Relaxed structures: ZnSnO3

In ZnSnO3, every Sn atom was replaced by Ti, Ge or Pb. Each began in the structure of ZnSnO3, and the atoms and the lattice relaxed within its symmetry.

ZnSnO3 (R-3), relaxed in optB88-vdW (CP2K):
{"group": "R-3", "cell": {"a": 5.406, "c": 14.168}, "sites": [["O", "18f", 0.0075, 0.3051, 0.2513], ["Sn", "6c", 0, 0, 0.3523], ["Zn", "6c", 0, 0, 0.1314]]}

ZnGeO3 (R-3), relaxed in optB88-vdW (CP2K):
{"group": "R-3", "cell": {"a": 5.062, "c": 13.996}, "sites": [["Ge", "6c", 0, 0, 0.3447], ["O", "18f", 0.0159, 0.6381, 0.9232], ["Zn", "6c", 0, 0, 0.1289]]}

ZnPbO3 (R-3), relaxed in r2SCAN (our DFT code):
{"group": "R-3", "cell": {"a": 5.46, "c": 14.257}, "sites": [["O", "18f", 0.0087, 0.7063, 0.7518], ["Pb", "6c", 0, 0, 0.3589], ["Zn", "6c", 0, 0, 0.1402]]}

ZnPbO3 (R-3), relaxed in r2SCAN+rVV10 (our DFT code):
{"group": "R-3", "cell": {"a": 5.447, "c": 14.17}, "sites": [["O", "18f", 0.0093, 0.7069, 0.752], ["Pb", "6c", 0, 0, 0.3595], ["Zn", "6c", 0, 0, 0.1401]]}

ZnPbO3 (R-3), relaxed in optB88-vdW (CP2K):
{"group": "R-3", "cell": {"a": 5.574, "c": 14.421}, "sites": [["O", "18f", 0.0086, 0.7068, 0.7525], ["Pb", "6c", 0, 0, 0.3598], ["Zn", "6c", 0, 0, 0.1368]]}

ZnGeO3 (R-3), held on the lattice of ZnSnO3, relaxed in r2SCAN (our DFT code):
{"group": "R-3", "cell": {"a": 5.299, "c": 14.06}, "sites": [["Ge", "6c", 0, 0, 0.3406], ["O", "18f", 0.0128, 0.3742, 0.9268], ["Zn", "6c", 0, 0, 0.1172]]}

ZnGeO3 (R-3), held on the lattice of ZnSnO3, relaxed in PBEsol (our DFT code):
{"group": "R-3", "cell": {"a": 5.308, "c": 14.025}, "sites": [["Ge", "6c", 0, 0, 0.3405], ["O", "18f", 0.0135, 0.3739, 0.9261], ["Zn", "6c", 0, 0, 0.1163]]}

ZnGeO3 (R-3), held on the lattice of ZnSnO3, relaxed in r2SCAN+rVV10 (our DFT code):
{"group": "R-3", "cell": {"a": 5.289, "c": 13.982}, "sites": [["Ge", "6c", 0, 0, 0.3413], ["O", "18f", 0.0136, 0.6385, 0.9261], ["Zn", "6c", 0, 0, 0.1196]]}

ZnGeO3 (R-3), held on the lattice of ZnSnO3, relaxed in optB88-vdW (CP2K):
{"group": "R-3", "cell": {"a": 5.405, "c": 14.169}, "sites": [["Ge", "6c", 0, 0, 0.342], ["O", "18f", 0.0138, 0.6399, 0.9257], ["Zn", "6c", 0, 0, 0.1155]]}
